Relaxed structures: BaO

One point defect at a time was put into BaO: O vacancy; Ba vacancy. The perfect cell has 32 atoms. Its lattice was held, and the atoms relaxed.

BaO (Fm-3m), relaxed in PBE (GPAW):
{"group": "Fm-3m", "cell": {"a": 5.601}, "sites": [["Ba", "4a", 0, 0, 0], ["O", "4b", 0, 0, 0.5]]}

A neutral O vacancy in BaO (Fm-3m), 32-atom cell, spin-polarized, relaxed in r2SCAN (VASP):
{"group": "Im-3m", "cell": {"a": 11.085}, "sites": [["Ba", "8c", 0.25, 0.25, 0.25], ["Ba", "12d", 0, 0.25, 0.5], ["Ba", "12e", 0, 0, 0.2605], ["O", "6b", 0, 0, 0.5], ["O", "24h", 0, 0.2491, 0.2491]]}

A neutral O vacancy in BaO (Fm-3m), 32-atom cell, spin-polarized, relaxed in PBE (GPAW):
{"group": "Im-3m", "cell": {"a": 11.201}, "sites": [["Ba", "8c", 0.25, 0.25, 0.25], ["Ba", "12d", 0, 0.25, 0.5], ["Ba", "12e", 0, 0, 0.2608], ["O", "6b", 0, 0, 0.5], ["O", "24h", 0, 0.2493, 0.2493]]}

A neutral Ba vacancy in BaO (Fm-3m), 32-atom cell, spin-polarized, relaxed in r2SCAN (VASP):
{"group": "Im-3m", "cell": {"a": 11.085}, "sites": [["Ba", "6b", 0, 0, 0.5], ["Ba", "24h", 0, 0.2484, 0.2484], ["O", "8c", 0.25, 0.25, 0.25], ["O", "12d", 0, 0.25, 0.5], ["O", "12e", 0, 0, 0.2739]]}

A neutral Ba vacancy in BaO (Fm-3m), 32-atom cell, spin-polarized, relaxed in PBE (GPAW):
{"group": "Im-3m", "cell": {"a": 11.201}, "sites": [["Ba", "6b", 0, 0, 0.5], ["Ba", "24h", 0, 0.2475, 0.2475], ["O", "8c", 0.25, 0.25, 0.25], ["O", "12d", 0, 0.25, 0.5], ["O", "12e", 0, 0, 0.2728]]}
